Crystal record: Mn2SiSe4 (Cmmm)

Mn2SiSe4 was built from Mn2SnS4 (Cmmm) by replacing S by Se, then replacing Sn by Si.

Method
We optimised the atoms and lattice with plane-wave r2SCAN in our DFT code, keeping the symmetry. We then ran optB86b-vdW+SOC (VASP) on the result. For comparison we relaxed it with PBEsol (our DFT code).

Computing times, on virtual CPUs of a shared AMD EPYC server
Method | k-points | One run
r2SCAN (our DFT code) | 6×6×10 | 88 s on 2 CPUs
PBEsol (our DFT code) | 6×6×10 | 93 s on 1 CPU
optB86b-vdW+SOC (VASP) | 6×6×10 | not given
r2SCAN+rVV10 (our DFT code) | 6×6×10 | 52 s on 2 CPUs
TM (VASP) | 6×6×10 | not given
HISS (our DFT code) | 5×5×8 | 62 s on 8 CPUs
HSE06 (our DFT code) | 5×5×8 | 61 s on 8 CPUs
PBEsol+DMFT (w2dynamics) | 10×6×6 | not given
One run is the wall time to compute the 7-atom cell from scratch, at fixed geometry with those k-points, plus any analysis of its bands, orbitals and charges, which differs between methods. DMFT's k-points and times are for primitive cells, which can have fewer atoms, and one run covers its bands and all the iterations of its loop.

r2SCAN tends to overstate a metal's moments. The formation energy's elemental references include antiferromagnetic fcc Mn. The density of states is a broadened average over interpolated bands, and can be 20% or more from the value at the Fermi level itself. Bulk Mn2SiSe4 was computed with one antiparallel order, which can lower its symmetry. At its relaxed geometry under PBEsol, the parallel order ends within 15 meV per magnetic atom, so the true order is left open.

Structure
The crystal is orthorhombic (Cmmm). Its primitive cell in fractional coordinates:
a, b, c = 6.575, 6.575, 3.653 Å; α, β, γ = 90°, 90°, 107.73°
Se 0.2763 0.2764 0
Se 0.7237 0.7236 0
Se 0.7326 0.2674 0.5
Se 0.2674 0.7326 0.5
Mn 0 0.5 0
Mn 0.5 0 0
Si 0.5 0.5 0.5

Properties
Formation energy (eV/atom): r2SCAN gives −0.668, PBEsol gives −0.338
Volume per atom (Å³): r2SCAN gives 21.49, PBEsol gives 19.82
Bulk modulus (GPa): PBEsol gives 54
Density of states at E_F (states/eV per atom): r2SCAN gives 0.05, PBEsol gives 0.32, optB86b-vdW+SOC gives 0.25
Shear modulus (GPa): PBEsol gives 34
Debye temperature from elasticity (K): PBEsol gives 304

It has no band gap in r2SCAN, and the states at the Fermi level are mainly Se p and Mn d. Dynamical mean-field theory (PBEsol+DMFT in w2dynamics; U = 6 eV and J = 0.76 eV on Mn d; a static U of 3 eV on Se p) describes the paramagnet at 600 K. Such results depend on U and J, and some true Mott insulators stay metals. The paramagnet is a bad metal, in which d electrons of Mn scatter too strongly to form quasiparticles, so it has no mass enhancement. It has unscreened d moments of up to 4.4 μB.

Experiment
A sample of this composition has been made, with a cell that fits Pnma (Nhalil et al., 2019).

Stability
At 0 K, r2SCAN finds no imaginary vibration at the zone centre.